Relaxed structures: Sr2CaSnTe4

In Sr2CaSnTe4, a fraction x of the Te atoms was replaced by Se. Every composition used one cell of 8 atoms with 4 of these sites, and the atoms and the lattice relaxed.

Sr2CaSnTe4 (P2/m), relaxed in WC (GPAW):
{"group": "P2/m", "cell": {"a": 7.922, "b": 4.567, "c": 7.937, "beta": 109.38}, "sites": [["Ca", "1e", 0.5, 0.5, 0], ["Sn", "1g", 0.5, 0, 0.5], ["Sr", "1a", 0, 0, 0], ["Sr", "1f", 0, 0.5, 0.5], ["Te", "2m", 0.2633, 0, 0.7544], ["Te", "2n", 0.2628, 0.5, 0.2536]]}

Sr2CaSnTe3Se (Pm), relaxed in PBEsol (our DFT code):
{"group": "Pm", "cell": {"a": 7.804, "b": 4.486, "c": 7.836, "beta": 109.27}, "sites": [["Ca", "1b", 0.4859, 0.5, 0.986], ["Se", "1a", 0.2578, 0, 0.7597], ["Sn", "1a", 0.5007, 0, 0.4993], ["Sr", "1a", 0.0048, 0, 0.9952], ["Sr", "1b", 0.0157, 0.5, 0.5141], ["Te", "1a", 0.736, 0, 0.2478], ["Te", "1b", 0.2617, 0.5, 0.2513], ["Te", "1b", 0.7373, 0.5, 0.7466]]}

Sr2CaSnTe2Se2 (P2/m), relaxed in PBEsol (our DFT code):
{"group": "P2/m", "cell": {"a": 7.691, "b": 4.44, "c": 7.725, "beta": 109.6}, "sites": [["Ca", "1e", 0.5, 0.5, 0], ["Se", "2n", 0.2583, 0.5, 0.2506], ["Sn", "1g", 0.5, 0, 0.5], ["Sr", "1a", 0, 0, 0], ["Sr", "1f", 0, 0.5, 0.5], ["Te", "2m", 0.2633, 0, 0.7559]]}

Sr2CaSnTe2Se2 (P2/m), relaxed in WC (GPAW):
{"group": "P2/m", "cell": {"a": 7.696, "b": 4.443, "c": 7.729, "beta": 109.59}, "sites": [["Ca", "1e", 0.5, 0.5, 0], ["Se", "2n", 0.2588, 0.5, 0.2511], ["Sn", "1g", 0.5, 0, 0.5], ["Sr", "1a", 0, 0, 0], ["Sr", "1f", 0, 0.5, 0.5], ["Te", "2m", 0.2636, 0, 0.7557]]}

Sr2CaSnTeSe3 (Pm), relaxed in PBEsol (our DFT code):
{"group": "Pm", "cell": {"a": 7.555, "b": 4.353, "c": 7.598, "beta": 109.47}, "sites": [["Ca", "1b", 0.488, 0.5, 0.9868], ["Se", "1a", 0.2593, 0, 0.76], ["Se", "1b", 0.258, 0.5, 0.2479], ["Se", "1b", 0.7411, 0.5, 0.7485], ["Sn", "1a", 0.4984, 0, 0.503], ["Sr", "1a", 0.0044, 0, 0.9962], ["Sr", "1b", 0.0153, 0.5, 0.5112], ["Te", "1a", 0.7355, 0, 0.2464]]}

Sr2CaSnSe4 (P2/m), relaxed in PBEsol (our DFT code):
{"group": "P2/m", "cell": {"a": 7.419, "b": 4.29, "c": 7.462, "beta": 109.41}, "sites": [["Ca", "1e", 0.5, 0.5, 0], ["Se", "2m", 0.2612, 0, 0.7567], ["Se", "2n", 0.2586, 0.5, 0.2491], ["Sn", "1g", 0.5, 0, 0.5], ["Sr", "1a", 0, 0, 0], ["Sr", "1f", 0, 0.5, 0.5]]}

Sr2CaSnSe4 (P2/m), relaxed in WC (GPAW):
{"group": "P2/m", "cell": {"a": 7.426, "b": 4.294, "c": 7.469, "beta": 109.41}, "sites": [["Ca", "1e", 0.5, 0.5, 0], ["Se", "2m", 0.2615, 0, 0.7566], ["Se", "2n", 0.2591, 0.5, 0.2495], ["Sn", "1g", 0.5, 0, 0.5], ["Sr", "1a", 0, 0, 0], ["Sr", "1f", 0, 0.5, 0.5]]}
